Relaxed structures: CsRb3H4

In CsRb3H4, one Cs atom in 4 was replaced by Na, K or Ba. All runs used one cell of 32 atoms, in which the atoms and the lattice relaxed.

Na substituting for Cs in CsRb3H4 (Pm-3m), 1 in 4, relaxed in PBEsol (Quantum ESPRESSO):
{"group": "Im-3m", "cell": {"a": 11.863}, "sites": [["Cs", "6b", 0, 0, 0.5], ["H", "8c", 0.25, 0.25, 0.25], ["H", "12d", 0, 0.25, 0.5], ["H", "12e", 0, 0, 0.2273], ["Na", "2a", 0, 0, 0], ["Rb", "24h", 0, 0.2458, 0.2458]]}

K substituting for Cs in CsRb3H4 (Pm-3m), 1 in 4, relaxed in PBEsol (Quantum ESPRESSO):
{"group": "Im-3m", "cell": {"a": 11.952}, "sites": [["Cs", "6b", 0, 0, 0.5], ["H", "8c", 0.25, 0.25, 0.25], ["H", "12d", 0, 0.25, 0.5], ["H", "12e", 0, 0, 0.2385], ["K", "2a", 0, 0, 0], ["Rb", "24h", 0, 0.248, 0.248]]}

Ba substituting for Cs in CsRb3H4 (Pm-3m), 1 in 4, spin-polarized, relaxed in PBEsol (Quantum ESPRESSO):
{"group": "Im-3m", "cell": {"a": 11.969}, "sites": [["Ba", "2a", 0, 0, 0], ["Cs", "6b", 0, 0, 0.5], ["H", "8c", 0.25, 0.25, 0.25], ["H", "12d", 0, 0.25, 0.5], ["H", "12e", 0, 0, 0.2271], ["Rb", "24h", 0, 0.2513, 0.2513]]}
